Relaxed structures: PtPdRu2Si4

The amount of Zn in PtPdRu2Si4 was varied, by putting it in place of one Ru atom (site 2 of 2) in cells of 32 and 16 atoms. In each cell the atoms and the lattice relaxed.

Zn substituting for Ru (site 2 of 2) in PtPdRu2Si4 (Pm), 12.5% Zn, relaxed in PBE (Quantum ESPRESSO):
32
Lattice="-6.3957 5.6466 -0.0008 6.3957 5.6466 -0.0008 0 5.6431 -6.379" pbc="T T T"
Si -3.175 9.511 -5.987
Si 3.175 9.511 -5.987
Si 0 15.118 -6.006
Si 0 9.379 -5.938
Pd -1.534 11.266 -5.182
Pd 1.534 11.266 -5.182
Pd -4.79 11.268 -5.121
Pd 4.79 11.268 -5.121
Ru -4.801 8.442 -4.475
Ru 4.801 8.442 -4.475
Ru -1.615 8.452 -4.438
Ru 1.615 8.452 -4.438
Si -3.222 6.705 -3.579
Si 0 6.704 -3.611
Si 3.222 6.705 -3.579
Si 0 12.354 -3.554
Si -1.621 4.625 -2.832
Si 1.621 4.625 -2.832
Si -1.573 10.259 -2.808
Si 1.573 10.259 -2.808
Pt 0 2.897 -1.919
Pt 0 8.398 -1.865
Pt -3.233 8.489 -1.909
Pt 3.233 8.489 -1.909
Ru -3.237 5.66 -1.316
Ru 3.237 5.66 -1.316
Ru 0 11.296 -1.291
Zn 0 5.69 -1.152
Si -1.575 1.757 -0.376
Si 1.575 1.757 -0.376
Si -1.707 7.49 -0.351
Si 1.707 7.49 -0.351

Zn substituting for Ru (site 2 of 2) in PtPdRu2Si4 (Pm), 25% Zn, relaxed in PBE (Quantum ESPRESSO):
16
Lattice="7.013 0 0 -3.5065 5.4773 -0.0121 3.5065 -0.0095 6.1752" pbc="T T T"
Si 3.506 3.742 0.368
Si 0 3.591 0.684
Pd -1.729 5.434 1.185
Pd 1.729 5.434 1.185
Ru 1.96 2.7 1.872
Ru 5.053 2.7 1.872
Si 7.013 1.303 2.255
Si 3.506 0.987 2.707
Si 1.626 4.407 3.504
Si 5.387 4.407 3.504
Pt 7.013 2.551 4.286
Pt 3.507 2.899 4.359
Ru 3.506 0.003 4.92
Zn 3.507 5.468 5.104
Si 5.187 1.796 5.743
Si 8.839 1.796 5.743
